Computed properties of HgCd2S2Se (I4mm)

This crystal was modelled from MgPb2S2Se (I4mm; itself made from PbS by substitution) by replacing Pb by Cd, then replacing Mg by Hg.

We optimised the atoms and lattice with plane-wave PBEsol in VASP, keeping the symmetry. For comparison we relaxed it with the machine-learned potential MACE-MPA-0 and r2SCAN (GPAW).

Computing times, on virtual CPUs of a shared AMD EPYC server
Method | k-points | One run
PBEsol (VASP) | 10×10×10 | not given
r2SCAN (GPAW) | 10×10×10 | 13 min on 8 CPUs
HSE06 (VASP) | 6×6×6 | not given
MACE-MPA-0 | n/a | under 1 s on 1 CPU
One run is the wall time to compute the 6-atom cell from scratch, at fixed geometry with those k-points, plus any analysis of its bands, orbitals and charges, which differs between methods.

A machine-learned potential finds that this structure, once disturbed, distorts and gains at least 48 meV per atom. The formation energy's elemental references include the S8 molecule. The density of states is a broadened average over interpolated bands, and can be 20% or more from the value at the Fermi level itself.

The crystal is tetragonal (I4mm). Its primitive cell in POSCAR format:
HgCd2S2Se
1.0
0 -3.8869 0
-3.8869 0 0
1.9435 -1.9435 -8.2934
Hg S Se Cd
1 2 1 2
Direct
0.6705 0.3295 0.659
0.8348 0.1652 0.3304
0.1678 0.8322 0.6645
0.4982 0.5018 0.0036
0.9993 0.0007 0.0013
0.3294 0.6706 0.3412

Formation energy (eV/atom): PBEsol gives −0.341, MACE-MPA-0 gives −0.320
Volume per atom (Å³): PBEsol gives 20.88, MACE-MPA-0 gives 22.23, r2SCAN gives 21.50
Bulk modulus (GPa): MACE-MPA-0 gives 64
Density of states at E_F (states/eV per atom): PBEsol gives 0.34, r2SCAN gives 0.25

It has no band gap in PBEsol, and the states at the Fermi level are mainly S p and Se p.

At 0 K, MACE-MPA-0 finds it unstable, with imaginary vibration in a supercell of 24 atoms (down to 140i cm⁻¹).